Relaxed structures: Pd2Au7

In Pd2Au7, a fraction x of the Pd atoms was replaced by Cu. Every composition used one cell of 9 atoms with 2 of these sites, and the atoms and the lattice relaxed.

Pd2Au7 (P-31m), relaxed in LDA (GPAW):
{"group": "P-31m", "cell": {"a": 4.939, "c": 6.924}, "sites": [["Au", "1a", 0, 0, 0], ["Au", "6k", 0, 0.3357, 0.329], ["Pd", "2c", "1/3", "2/3", 0]]}

Pd2Au7 (P-31m), relaxed in MS1 (VASP):
{"group": "P-31m", "cell": {"a": 4.948, "c": 6.932}, "sites": [["Au", "1a", 0, 0, 0], ["Au", "6k", 0, 0.3353, 0.3298], ["Pd", "2c", "1/3", "2/3", 0]]}

CuPdAu7 (P312), relaxed in PBEsol (our DFT code):
{"group": "P312", "cell": {"a": 4.938, "c": 6.901}, "sites": [["Au", "1a", 0, 0, 0], ["Au", "6l", 0.0026, 0.3383, 0.3264], ["Cu", "1c", "1/3", "2/3", 0], ["Pd", "1e", "2/3", "1/3", 0]]}

CuPdAu7 (P312), relaxed in LDA (GPAW):
{"group": "P312", "cell": {"a": 4.924, "c": 6.873}, "sites": [["Au", "1a", 0, 0, 0], ["Au", "6l", 0.0027, 0.3387, 0.326], ["Cu", "1c", "1/3", "2/3", 0], ["Pd", "1e", "2/3", "1/3", 0]]}

CuPdAu7 (P312), relaxed in MS1 (VASP):
{"group": "P312", "cell": {"a": 4.931, "c": 6.88}, "sites": [["Au", "1a", 0, 0, 0], ["Au", "6l", 0.0029, 0.3385, 0.3264], ["Cu", "1c", "1/3", "2/3", 0], ["Pd", "1e", "2/3", "1/3", 0]]}

CuPdAu7 (P312), relaxed in HSE06 (our DFT code):
{"group": "P312", "cell": {"a": 4.987, "c": 6.998}, "sites": [["Au", "1a", 0, 0, 0], ["Au", "6l", 0.0023, 0.3377, 0.3267], ["Cu", "1c", "1/3", "2/3", 0], ["Pd", "1e", "2/3", "1/3", 0]]}

Cu2Au7 (P-31m), relaxed in LDA (GPAW):
{"group": "P-31m", "cell": {"a": 4.925, "c": 6.765}, "sites": [["Au", "1a", 0, 0, 0], ["Au", "6k", 0, 0.3408, 0.3217], ["Cu", "2c", "1/3", "2/3", 0]]}
